Relaxed structures: SnGe5

Films of SnGe5 with (010) faces were cut to different thicknesses. Hydrogen caps every broken bond. Indices refer to the conventional cell of the ordered crystal (P21/m). On the cubic axes of the simpler crystal in which Ge and Sn aren't told apart, (010) is of the type {110}. The in-plane lattice was held at the bulk's, and all atoms relaxed.

The (010) surface of SnGe5 (P21/m), 4.1 Å film, hydrogen-capped, relaxed in r2SCAN:
24
Lattice="10.0884 0.0018 0 -0.0165 7.1567 0 0 0 17.8377" pbc="T T F"
H 3.481 5.76 6.364
H 3.362 2.62 6.597
H 9.814 0.031 6.712
H 6.815 1.195 6.709
H 10.039 3.553 6.697
H 6.666 4.952 6.808
Sn 2.94 6.558 7.789
Ge 3.833 1.869 7.852
Ge 0.325 6.513 7.949
Ge 6.263 1.905 7.957
Ge 7.149 4.169 8.041
Ge 9.589 4.217 8.01
Ge 0.483 2.942 9.828
Ge 2.923 2.99 9.797
Ge 9.747 0.646 9.889
Ge 3.809 5.254 9.881
Sn 7.132 0.601 10.049
Ge 6.239 5.289 9.985
H 3.406 2.206 11.03
H 0.033 3.605 11.141
H 3.257 5.963 11.128
H 0.258 7.127 11.126
H 6.71 4.538 11.24
H 6.591 1.399 11.474

The (010) surface of SnGe5 (P21/m), 4.1 Å film, hydrogen-capped, relaxed in PBEsol:
24
Lattice="10.0674 0 0 -0.0178 7.1526 0 0 0 17.8377" pbc="T T F"
H 3.477 5.744 6.364
H 3.351 2.62 6.581
H 9.787 0.037 6.703
H 6.821 1.187 6.703
H 10.021 3.543 6.686
H 6.638 4.957 6.805
Ge 3.825 1.864 7.848
Sn 2.934 6.553 7.791
Ge 0.324 6.51 7.949
Ge 6.254 1.9 7.957
Ge 7.13 4.167 8.045
Ge 9.569 4.213 8.01
Ge 0.481 2.939 9.828
Ge 2.919 2.985 9.793
Ge 9.726 0.642 9.889
Ge 3.796 5.253 9.88
Sn 7.116 0.6 10.046
Ge 6.224 5.289 9.99
H 3.412 2.195 11.033
H 3.229 5.966 11.135
H 0.262 7.115 11.135
H 0.029 3.61 11.151
H 6.698 4.532 11.256
H 6.573 1.409 11.473

The (010) surface of SnGe5 (P21/m), 6.2 Å film, hydrogen-capped, relaxed in r2SCAN:
30
Lattice="10.0884 0.0018 0 -0.0165 7.1567 0 0 0 19.8981" pbc="T T F"
H 3.542 5.789 6.397
H 6.679 1.202 6.572
H 3.227 2.655 6.733
H 0.055 3.485 6.73
H 6.774 4.958 6.74
H 9.825 7.126 6.744
Sn 2.969 6.545 7.835
Ge 3.795 1.883 7.939
Ge 6.232 1.908 7.863
Ge 7.195 4.14 7.974
Ge 9.644 4.141 8.032
Ge 0.354 6.459 7.988
Sn 7.118 0.594 9.949
Ge 9.746 0.574 9.949
Ge 0.471 2.917 9.949
Ge 2.949 2.979 9.949
Ge 6.303 5.246 9.949
Ge 3.851 5.26 9.949
Ge 7.195 4.14 11.924
Ge 9.644 4.141 11.866
Ge 0.354 6.459 11.91
Ge 3.795 1.883 11.959
Ge 6.232 1.908 12.035
Sn 2.969 6.545 12.063
H 3.227 2.655 13.165
H 0.055 3.485 13.168
H 6.774 4.958 13.158
H 9.825 7.126 13.154
H 6.679 1.202 13.326
H 3.542 5.789 13.501

The (010) surface of SnGe5 (P21/m), 6.2 Å film, hydrogen-capped, relaxed in PBEsol:
30
Lattice="10.0674 0 0 -0.0178 7.1526 0 0 0 19.8981" pbc="T T F"
H 3.537 5.778 6.399
H 6.675 1.186 6.567
H 3.207 2.658 6.725
H 0.068 3.48 6.721
H 6.748 4.962 6.73
H 9.801 7.129 6.735
Sn 2.962 6.542 7.841
Ge 3.784 1.88 7.939
Ge 6.22 1.904 7.865
Ge 7.179 4.137 7.973
Ge 9.625 4.138 8.032
Ge 0.352 6.457 7.991
Sn 7.099 0.594 9.949
Ge 9.723 0.574 9.949
Ge 0.468 2.917 9.949
Ge 2.942 2.976 9.949
Ge 6.292 5.242 9.949
Ge 3.842 5.257 9.949
Ge 7.179 4.137 11.925
Ge 9.625 4.138 11.866
Ge 0.352 6.457 11.907
Ge 3.784 1.88 11.959
Ge 6.22 1.904 12.033
Sn 2.962 6.542 12.057
H 3.207 2.658 13.173
H 0.068 3.48 13.177
H 6.748 4.962 13.168
H 9.801 7.129 13.164
H 6.675 1.186 13.331
H 3.537 5.778 13.499
